Relaxed structures: Ga2BP3

In Ga2BP3, every P atom was replaced by As or Sb. Each began in the structure of Ga2BP3, and the atoms and the lattice relaxed within its symmetry.

Ga2BP3 (Imm2), relaxed in HISS (our DFT code):
{"group": "Imm2", "cell": {"a": 3.586, "b": 10.839, "c": 5.188}, "sites": [["B", "2a", 0, 0, 0.006], ["Ga", "4d", 0, 0.3374, 0.0007], ["P", "2b", 0, 0.5, 0.2983], ["P", "4d", 0, 0.1494, 0.2221]]}

Ga2BP3 (Imm2), relaxed in HSE06 (VASP):
{"group": "Imm2", "cell": {"a": 3.599, "b": 10.882, "c": 5.213}, "sites": [["B", "2a", 0, 0, 0.0062], ["Ga", "4d", 0, 0.3376, 0.0007], ["P", "2b", 0, 0.5, 0.2995], ["P", "4d", 0, 0.149, 0.2214]]}

Ga2BP3 (Imm2), relaxed in optB88-vdW (CP2K):
{"group": "Imm2", "cell": {"a": 3.648, "b": 10.99, "c": 5.265}, "sites": [["B", "2a", 0, 0, 0.0081], ["Ga", "4d", 0, 0.3375, 0.9998], ["P", "2b", 0, 0.5, 0.3001], ["P", "4d", 0, 0.1487, 0.2211]]}

Ga2BAs3 (Imm2), relaxed in r2SCAN (our DFT code):
{"group": "Imm2", "cell": {"a": 3.773, "b": 11.367, "c": 5.43}, "sites": [["As", "2b", 0, 0.5, 0.7047], ["As", "4d", 0, 0.1508, 0.7759], ["B", "2a", 0, 0, 0.9933], ["Ga", "4d", 0, 0.3374, 0.0001]]}

Ga2BAs3 (Imm2), relaxed in PBEsol (our DFT code):
{"group": "Imm2", "cell": {"a": 3.758, "b": 11.337, "c": 5.42}, "sites": [["As", "2b", 0, 0.5, 0.7027], ["As", "4d", 0, 0.1503, 0.7769], ["B", "2a", 0, 0, 0.9944], ["Ga", "4d", 0, 0.3376, 0.9996]]}

Ga2BAs3 (Imm2), relaxed in HISS (our DFT code):
{"group": "Imm2", "cell": {"a": 3.746, "b": 11.308, "c": 5.404}, "sites": [["As", "2b", 0, 0.5, 0.2957], ["As", "4d", 0, 0.1506, 0.2239], ["B", "2a", 0, 0, 0.006], ["Ga", "4d", 0, 0.3373, 0.0002]]}

Ga2BAs3 (Imm2), relaxed in HSE06 (VASP):
{"group": "Imm2", "cell": {"a": 3.766, "b": 11.367, "c": 5.435}, "sites": [["As", "2b", 0, 0.5, 0.2967], ["As", "4d", 0, 0.1503, 0.2234], ["B", "2a", 0, 0, 0.006], ["Ga", "4d", 0, 0.3375, 0.0003]]}

Ga2BSb3 (Imm2), relaxed in r2SCAN (our DFT code):
{"group": "Imm2", "cell": {"a": 4.102, "b": 12.362, "c": 5.884}, "sites": [["B", "2a", 0, 0, 0.004], ["Ga", "4d", 0, 0.3368, 0.0005], ["Sb", "2b", 0, 0.5, 0.2917], ["Sb", "4d", 0, 0.1518, 0.2267]]}

Ga2BSb3 (Imm2), relaxed in PBEsol (our DFT code):
{"group": "Imm2", "cell": {"a": 4.077, "b": 12.303, "c": 5.862}, "sites": [["B", "2a", 0, 0, 0.997], ["Ga", "4d", 0, 0.337, 0.999], ["Sb", "2b", 0, 0.5, 0.7065], ["Sb", "4d", 0, 0.1513, 0.7743]]}

Ga2BSb3 (Imm2), relaxed in HISS (our DFT code):
{"group": "Imm2", "cell": {"a": 4.066, "b": 12.279, "c": 5.849}, "sites": [["B", "2a", 0, 0, 0.0037], ["Ga", "4d", 0, 0.3368, 0.0008], ["Sb", "2b", 0, 0.5, 0.2923], ["Sb", "4d", 0, 0.1515, 0.2262]]}

Ga2BSb3 (Imm2), relaxed in HSE06 (VASP):
{"group": "Imm2", "cell": {"a": 4.09, "b": 12.353, "c": 5.887}, "sites": [["B", "2a", 0, 0, 0.9965], ["Ga", "4d", 0, 0.3369, 0.9991], ["Sb", "2b", 0, 0.5, 0.7069], ["Sb", "4d", 0, 0.1513, 0.7741]]}

Ga2BSb3 (Imm2), relaxed in optB88-vdW (CP2K):
{"group": "Imm2", "cell": {"a": 4.173, "b": 12.574, "c": 5.989}, "sites": [["B", "2a", 0, 0, 0.0053], ["Ga", "4d", 0, 0.3369, 0.0002], ["Sb", "2b", 0, 0.5, 0.2927], ["Sb", "4d", 0, 0.1513, 0.2258]]}

Ga2BAs3 (Imm2), held on the lattice of Ga2BP3, relaxed in r2SCAN (our DFT code):
{"group": "Imm2", "cell": {"a": 3.609, "b": 10.889, "c": 5.21}, "sites": [["As", "2b", 0, 0.5, 0.7037], ["As", "4d", 0, 0.1505, 0.7764], ["B", "2a", 0, 0, 0.9982], ["Ga", "4d", 0, 0.3372, 0.9976]]}

Ga2BAs3 (Imm2), held on the lattice of Ga2BP3, relaxed in PBEsol (our DFT code):
{"group": "Imm2", "cell": {"a": 3.589, "b": 10.851, "c": 5.197}, "sites": [["As", "2b", 0, 0.5, 0.298], ["As", "4d", 0, 0.15, 0.2226], ["B", "2a", 0, 0, 0.0006], ["Ga", "4d", 0, 0.3374, 0.0031]]}

Ga2BAs3 (Imm2), held on the lattice of Ga2BP3, relaxed in HISS (our DFT code):
{"group": "Imm2", "cell": {"a": 3.586, "b": 10.839, "c": 5.188}, "sites": [["As", "2b", 0, 0.5, 0.2968], ["As", "4d", 0, 0.1502, 0.2232], ["B", "2a", 0, 0, 0.0014], ["Ga", "4d", 0, 0.3372, 0.0027]]}

Ga2BAs3 (Imm2), held on the lattice of Ga2BP3, relaxed in HSE06 (VASP):
{"group": "Imm2", "cell": {"a": 3.599, "b": 10.882, "c": 5.213}, "sites": [["As", "2b", 0, 0.5, 0.2975], ["As", "4d", 0, 0.15, 0.2229], ["B", "2a", 0, 0, 0.0011], ["Ga", "4d", 0, 0.3373, 0.0028]]}
